Computed properties of Na2HgGeSSe3 (Cm)

This crystal was derived from Ag2HgGeSSe3 (Cm) by replacing Ag by Na.

The geometry is from r2SCAN (our DFT code, 500 eV cutoff) under symmetry constraints. Values from the hybrid HSE06 (our DFT code) and PBEsol (our DFT code) follow a separate relaxation.

Computing times, on virtual CPUs of a shared Intel Xeon server
Method | k-points | One run
r2SCAN (our DFT code) | 5×5×5 | 3.6 min on 1 CPU
PBEsol (our DFT code) | 5×5×5 | 2.2 min on 1 CPU
mBJ (VASP) | 5×5×5 | not given
TM (VASP) | 5×5×5 | not given
HSE12 (VASP) | 3×3×3 | not given
HSE06 (our DFT code) | 3×3×3 | 2.6 min on 1 CPU
One run is the wall time to compute the 8-atom cell from scratch, at fixed geometry with those k-points, plus any analysis of its bands, orbitals and charges, which differs between methods. Semilocal runs correct the energies, forces and stresses of HSE06 (our DFT code) for a coarse k-mesh, and a single run's time leaves them out.

The cell's proportions changed by 36% as it relaxed. Spin-orbit coupling is left out of the properties listed below, though the crystal holds Hg. The formation energy's elemental references include the S8 molecule. The HSE06 k-mesh is coarse, which can put its gap about 0.05 eV off.

The crystal is monoclinic (Cm). Its primitive cell in fractional coordinates:
a, b, c = 5.649, 5.649, 6.871 Å; α, β, γ = 103.56°, 103.56°, 92.57°
S 0.1799 0.1799 0.2543
Ge 0.0254 0.0254 0.4721
Se 0.7216 0.7216 0.2239
Se 0.8598 0.3048 0.7027
Se 0.3048 0.8598 0.7027
Na 0.6862 0.1701 0.0377
Na 0.1701 0.6862 0.0377
Hg 0.53 0.53 0.4961

Property | Method and value
Band gap (eV) | r2SCAN gives 0.83, HSE06 gives 1.40, PBEsol gives 0.36
Formation energy (eV/atom) | r2SCAN gives −0.718, HSE06 gives −0.691, PBEsol gives −0.589
Volume per atom (Å³) | r2SCAN gives 25.75, HSE06 gives 26.17, PBEsol gives 25.19
Bulk modulus (GPa) | PBEsol gives 28
Harmonic-mean electron mass (m_e) | r2SCAN gives 0.174, HSE06 gives 0.179, PBEsol gives 0.141
Harmonic-mean hole mass (m_e) | HSE06 gives 0.99

In r2SCAN the gap is indirect; the valence edge is mainly Se p.

At 0 K, r2SCAN finds no imaginary vibration at the zone centre.